Orthorhombic HoMnAl4 from first principles

The starting structure is that of SmCoGa4 (Cmcm), with Sm replaced by Ho, Co replaced by Mn, and Ga replaced by Al.

VASP relaxed the atoms and the lattice in PBE, with PBE PAW potentials (Al, Mn_pv, Ho_3), a 520 eV cutoff, Gaussian smearing of 0.1 eV and 7×4×2 k-points along the computed cell's own vectors. The spins are collinear and spin–orbit coupling is left out, so no moment has an orbital part. An atom's moment is the part within a sphere round it, so the atoms' moments needn't add up to the cell's. In a test, such moments on V to Ni lay typically 0.2 to 0.4 μB from measured ordered moments. In a test, a search of spin orders like the one below ended with antiparallel spins for three in four known antiferromagnets, and with parallel ones for seven in eight ferromagnets.

Computing times, on virtual CPUs of a shared Intel Xeon server
Method | k-points | Work | Runs | Total CPU time
PBE (VASP) | 7×4×2 | 1 cell of 24 atoms, relaxed | 8 | 4.4 h
A total includes any relaxation, mostly from another method's geometry, and further runs for band edges, spin states, other properties or references, whose cells and meshes can differ.

The 4f electrons of Ho are frozen in the core, as in Ho³⁺, so no computed moment includes theirs. By Hund's rules the free ion has 10 μB, from spin and orbit together, and a crystal's field can lower that. The PBE formation energy is against the pure elements, each relaxed by the same method, and has no fitted corrections. In a test on known compounds, such values lay typically 0.05 eV per atom from measured enthalpies, and over 0.18 in one case of ten. It doesn't show whether the crystal is stable against other compounds.

The crystal is orthorhombic (Cmcm). Its 24-atom cell in JSON:
{"lattice_angstrom": [[4.0982, 0.0, 0.0], [0.0, 0.0, 6.578], [0.0, -15.8617, 0.0]], "species": ["Al", "Al", "Al", "Al", "Al", "Al", "Al", "Al", "Al", "Al", "Al", "Al", "Al", "Al", "Al", "Al", "Mn", "Mn", "Mn", "Mn", "Ho", "Ho", "Ho", "Ho"], "fractional": [[0.5, 0.947, 0.1793], [0.0, 0.053, 0.3207], [0.0, 0.447, 0.3207], [0.5, 0.553, 0.1793], [0.5, 0.25, 0.4245], [0.0, 0.75, 0.0755], [0.5, 0.5, 0.0], [0.5, 0.0, 0.0], [0.0, 0.947, 0.6793], [0.5, 0.053, 0.8207], [0.5, 0.447, 0.8207], [0.0, 0.553, 0.6793], [0.0, 0.25, 0.9245], [0.5, 0.75, 0.5755], [0.0, 0.5, 0.5], [0.0, 0.0, 0.5], [0.5, 0.25, 0.2701], [0.0, 0.75, 0.2299], [0.0, 0.25, 0.7701], [0.5, 0.75, 0.7299], [0.5, 0.75, 0.3809], [0.0, 0.25, 0.1191], [0.0, 0.75, 0.8809], [0.5, 0.25, 0.6191]]}

Spin moments in μB, without the 4f electrons of Ho, in the same order of atoms:
PBE: −0.03 −0.03 −0.03 −0.03 −0.01 −0.01 0.00 0.00 0.03 0.03 0.03 0.03 0.01 0.01 0.00 0.00 2.37 2.37 −2.37 −2.37 −0.06 −0.06 0.06 0.06

Net spin moment of the 24-atom cell, without the 4f electrons of Ho: PBE gives 0.00 μB
Formation energy: PBE gives −0.299 eV/atom
Volume: PBE gives 17.82 Å³ per atom

In PBE the state given has antiparallel spins that cancel, and no gap or one of under 0.1 eV. Its spins started with sizes of 4 μB on Mn. The cell was doubled to hold this order. The crystal was first relaxed from a start with parallel spins, and two other patterns of signs were then tried at that geometry. The lower lay 24 meV per atom of Mn below the first state, so it was relaxed in its turn and is the one given. The first had parallel spins, with a net moment of 8.62 μB for this cell. An order that wasn't tried may lie lower. The relaxation kept the symmetry of the atoms and their starting spins. Any distortions of under 0.02 Å were then averaged out.